Al4PAs3 (Pmm2)

The starting structure is that of In4PAs3 (Pmm2), with In replaced by Al.

PBEsol: plane-wave DFT (GPAW), gave the structure
G0W0@PBE: many-body GW (VASP), at the PBEsol geometry
SevenNet-l3i5: machine-learned potential, relaxed for itself
r2SCAN: meta-GGA DFT (VASP), relaxed for itself

Computing times, on virtual CPUs of a shared server
Method | k-points | One run
PBEsol (GPAW) | 6×3×5 | 39 s on 2 CPUs
r2SCAN (VASP) | 6×3×5 | not given
r2SCANh (VASP) | 4×2×3 | not given
G0W0@PBE (VASP) | 3×2×2 | not given
SevenNet-l3i5 | n/a | under 1 s on 1 CPU
One run is the wall time to compute the 8-atom cell from scratch, at fixed geometry with those k-points, plus any analysis of its bands, orbitals and charges, which differs between methods.

The G0W0@PBE k-mesh misses a band edge, which was reached by a step of 0.68 eV along the PBEsol bands. The formation energy's elemental references include orthorhombic P. The hardness isn't simulated, but is estimated as 0.151 times the shear modulus, by Teter's empirical rule. In tests on known covalent crystals, that was typically within 20% of the measured hardness, and at times 50% off. It leaves out the hardening of real samples by alloying, dopants and other defects.

The crystal is orthorhombic (Pmm2). Its primitive cell in fractional coordinates:
a, b, c = 3.985, 7.971, 5.622 Å; α, β, γ = 90°, 90°, 90°
Al 0 0.2567 0.0044
Al 0.5 0 0.504
Al 0 0.7433 0.0044
Al 0.5 0.5 0.4875
P 0 0.5 0.2504
As 0.5 0.254 0.75
As 0 0 0.2494
As 0.5 0.746 0.75

Property | PBEsol | G0W0@PBE | SevenNet-l3i5 | r2SCAN
Band gap (eV) | 1.20 | 1.95 | n/a | 1.66
Formation energy (eV/atom) | −0.463 | n/a | −0.541 | n/a
Volume per atom (Å³) | 22.32 | n/a | 22.72 | 22.24
Bulk modulus (GPa) | 76 | n/a | 72 | n/a
Vickers hardness estimate (GPa) | 6.2 | n/a | 5.0 | n/a
Harmonic-mean electron mass (m_e) | 0.297 | n/a | n/a | 0.304

In PBEsol the gap is indirect; the valence edge is mainly As p; the conduction edge is mainly Al p and As s.

At 0 K, PBEsol finds no imaginary vibration at the zone centre.